Crystal record: PtCo2Ge6 (Immm)

PtCo2Ge6 was derived from RuCo2Si6 (Immm; itself made from CoSi2 by substitution) by replacing Ru by Pt, then replacing Si by Ge.

How was it computed?
The geometry is from PBEsol (GPAW, 650 eV cutoff) under symmetry constraints. Values from the machine-learned potential PET-OMat-S and PBE (VASP) follow a separate relaxation.

Computing times, on virtual CPUs of a shared server
Method | k-points | One run
PBEsol (GPAW) | 8×8×8 | 2.3 min on 8 CPUs
PBE (VASP) | 8×8×8 | not given
r2SCAN (VASP) | 8×8×8 | not given
PET-OMat-S | n/a | under 1 s on 1 CPU
One run is the wall time to compute the 9-atom cell from scratch, at fixed geometry with those k-points, plus any analysis of its bands, orbitals and charges, which differs between methods.

The density of states is a broadened average over interpolated bands, and can be 20% or more from the value at the Fermi level itself. The properties listed below are for a state with no moment on Co.

What does the calculation predict?
Method | Formation energy (eV/atom) | Volume per atom (Å³) | Bulk modulus (GPa) | Density of states at E_F (states/eV per atom)
PBEsol | −0.267 | 15.69 | n/a | 0.32
PET-OMat-S | −0.196 | 16.22 | 118 | n/a
PBE | −0.206 | 16.42 | n/a | 0.35

It has no band gap in PBEsol.

What is known of its stability?
At 0 K, PET-OMat-S finds no imaginary vibration in a supercell of 36 atoms.

Where are the atoms?
The crystal is orthorhombic (Immm). Its primitive cell in extended XYZ format, in Å:
9
Lattice="-4.0228 0 0 0 5.8055 0 2.0114 -2.9028 -6.047" pbc="T T T"
Ge 0 -1.517 -3.943
Ge 0 1.517 -3.943
Ge -2.011 1.386 -2.104
Ge -2.011 4.42 -2.104
Ge 0 4.48 0
Ge 0 1.325 0
Co -2.011 2.903 -4.011
Co 0 0 -2.036
Pt -2.011 2.903 0